Relaxed structures: CuSn

In CuSn, every Cu atom was replaced by Ni or Au. Each began in the structure of CuSn, and the atoms and the lattice relaxed within its symmetry.

CuSn (P6/mmm), relaxed in AM05 (VASP):
{"group": "P6/mmm", "cell": {"a": 5.341, "c": 4.549}, "sites": [["Cu", "3f", 0, 0.5, 0], ["Sn", "1a", 0, 0, 0], ["Sn", "2d", "1/3", "2/3", 0.5]]}

CuSn (P6/mmm), relaxed in r2SCAN+SOC (our DFT code):
{"group": "P6/mmm", "cell": {"a": 5.37, "c": 4.591}, "sites": [["Cu", "3f", 0, 0.5, 0], ["Sn", "1a", 0, 0, 0], ["Sn", "2d", "1/3", "2/3", 0.5]]}

CuSn (P6/mmm), relaxed in TM (VASP):
{"group": "P6/mmm", "cell": {"a": 5.331, "c": 4.504}, "sites": [["Cu", "3f", 0, 0.5, 0], ["Sn", "1a", 0, 0, 0], ["Sn", "2d", "1/3", "2/3", 0.5]]}

CuSn (P6/mmm), relaxed in HSE03 (our DFT code):
{"group": "P6/mmm", "cell": {"a": 5.414, "c": 4.626}, "sites": [["Cu", "3f", 0, 0.5, 0], ["Sn", "1a", 0, 0, 0], ["Sn", "2d", "1/3", "2/3", 0.5]]}

CuSn (P6/mmm), relaxed in vdW-DF2 (SIESTA):
{"group": "P6/mmm", "cell": {"a": 5.607, "c": 5.023}, "sites": [["Cu", "3f", 0, 0.5, 0], ["Sn", "1a", 0, 0, 0], ["Sn", "2d", "1/3", "2/3", 0.5]]}

NiSn (P6/mmm), relaxed in r2SCAN+SOC (our DFT code):
{"group": "P6/mmm", "cell": {"a": 5.259, "c": 4.269}, "sites": [["Ni", "3f", 0, 0.5, 0], ["Sn", "1a", 0, 0, 0], ["Sn", "2d", "1/3", "2/3", 0.5]]}

NiSn (P6/mmm), relaxed in TM (VASP):
{"group": "P6/mmm", "cell": {"a": 5.224, "c": 4.25}, "sites": [["Ni", "3f", 0, 0.5, 0], ["Sn", "1a", 0, 0, 0], ["Sn", "2d", "1/3", "2/3", 0.5]]}

NiSn (P6/mmm), relaxed in HSE06 (our DFT code):
{"group": "P6/mmm", "cell": {"a": 5.256, "c": 4.239}, "sites": [["Ni", "3f", 0, 0.5, 0], ["Sn", "1a", 0, 0, 0], ["Sn", "2d", "1/3", "2/3", 0.5]]}

NiSn (P6/mmm), relaxed in HSE03 (our DFT code):
{"group": "P6/mmm", "cell": {"a": 5.264, "c": 4.244}, "sites": [["Ni", "3f", 0, 0.5, 0], ["Sn", "1a", 0, 0, 0], ["Sn", "2d", "1/3", "2/3", 0.5]]}

NiSn (P6/mmm), relaxed in vdW-DF2 (SIESTA):
{"group": "P6/mmm", "cell": {"a": 5.528, "c": 4.474}, "sites": [["Ni", "3f", 0, 0.5, 0], ["Sn", "1a", 0, 0, 0], ["Sn", "2d", "1/3", "2/3", 0.5]]}

AuSn (P6/mmm), unstable to distortion according to a learned potential, relaxed in AM05 (VASP):
{"group": "P6/mmm", "cell": {"a": 6.007, "c": 4.513}, "sites": [["Au", "3f", 0, 0.5, 0], ["Sn", "1a", 0, 0, 0], ["Sn", "2d", "1/3", "2/3", 0.5]]}

AuSn (P6/mmm), unstable to distortion according to a learned potential, relaxed in r2SCAN+SOC (our DFT code):
{"group": "P6/mmm", "cell": {"a": 6.131, "c": 4.436}, "sites": [["Au", "3f", 0, 0.5, 0], ["Sn", "1a", 0, 0, 0], ["Sn", "2d", "1/3", "2/3", 0.5]]}

AuSn (P6/mmm), unstable to distortion according to a learned potential, relaxed in TM (VASP):
{"group": "P6/mmm", "cell": {"a": 5.949, "c": 4.579}, "sites": [["Au", "3f", 0, 0.5, 0], ["Sn", "1a", 0, 0, 0], ["Sn", "2d", "1/3", "2/3", 0.5]]}

AuSn (P6/mmm), unstable to distortion according to a learned potential, relaxed in HSE06 (our DFT code) (doubtful: it relaxed to a cell whose proportions differ from the given one's by over 8%):
{"group": "P6/mmm", "cell": {"a": 5.908, "c": 4.824}, "sites": [["Au", "3f", 0, 0.5, 0], ["Sn", "1a", 0, 0, 0], ["Sn", "2d", "1/3", "2/3", 0.5]]}

AuSn (P6/mmm), unstable to distortion according to a learned potential, relaxed in HSE03 (our DFT code) (doubtful: it relaxed to a cell whose proportions differ from the given one's by over 8%):
{"group": "P6/mmm", "cell": {"a": 5.918, "c": 4.826}, "sites": [["Au", "3f", 0, 0.5, 0], ["Sn", "1a", 0, 0, 0], ["Sn", "2d", "1/3", "2/3", 0.5]]}

AuSn (P6/mmm), unstable to distortion according to a learned potential, relaxed in vdW-DF2 (SIESTA):
{"group": "P6/mmm", "cell": {"a": 6.493, "c": 4.78}, "sites": [["Au", "3f", 0, 0.5, 0], ["Sn", "1a", 0, 0, 0], ["Sn", "2d", "1/3", "2/3", 0.5]]}

AuSn (P6/mmm), held on the lattice of CuSn, relaxed in r2SCAN (our DFT code):
{"group": "P6/mmm", "cell": {"a": 5.375, "c": 4.586}, "sites": [["Au", "3f", 0, 0.5, 0], ["Sn", "1a", 0, 0, 0], ["Sn", "2d", "1/3", "2/3", 0.5]]}

AuSn (P6/mmm), held on the lattice of CuSn, relaxed in PBEsol (our DFT code):
{"group": "P6/mmm", "cell": {"a": 5.343, "c": 4.553}, "sites": [["Au", "3f", 0, 0.5, 0], ["Sn", "1a", 0, 0, 0], ["Sn", "2d", "1/3", "2/3", 0.5]]}

AuSn (P6/mmm), held on the lattice of CuSn, relaxed in r2SCAN+SOC (our DFT code):
{"group": "P6/mmm", "cell": {"a": 5.37, "c": 4.591}, "sites": [["Au", "3f", 0, 0.5, 0], ["Sn", "1a", 0, 0, 0], ["Sn", "2d", "1/3", "2/3", 0.5]]}

AuSn (P6/mmm), held on the lattice of CuSn, relaxed in TM (VASP):
{"group": "P6/mmm", "cell": {"a": 5.332, "c": 4.503}, "sites": [["Au", "3f", 0, 0.5, 0], ["Sn", "1a", 0, 0, 0], ["Sn", "2d", "1/3", "2/3", 0.5]]}

AuSn (P6/mmm), held on the lattice of CuSn, relaxed in HSE06 (our DFT code):
{"group": "P6/mmm", "cell": {"a": 5.406, "c": 4.621}, "sites": [["Au", "3f", 0, 0.5, 0], ["Sn", "1a", 0, 0, 0], ["Sn", "2d", "1/3", "2/3", 0.5]]}

AuSn (P6/mmm), held on the lattice of CuSn, relaxed in HSE03 (our DFT code):
{"group": "P6/mmm", "cell": {"a": 5.414, "c": 4.626}, "sites": [["Au", "3f", 0, 0.5, 0], ["Sn", "1a", 0, 0, 0], ["Sn", "2d", "1/3", "2/3", 0.5]]}

AuSn (P6/mmm), held on the lattice of CuSn, relaxed in vdW-DF2 (SIESTA):
{"group": "P6/mmm", "cell": {"a": 5.608, "c": 5.023}, "sites": [["Au", "3f", 0, 0.5, 0], ["Sn", "1a", 0, 0, 0], ["Sn", "2d", "1/3", "2/3", 0.5]]}
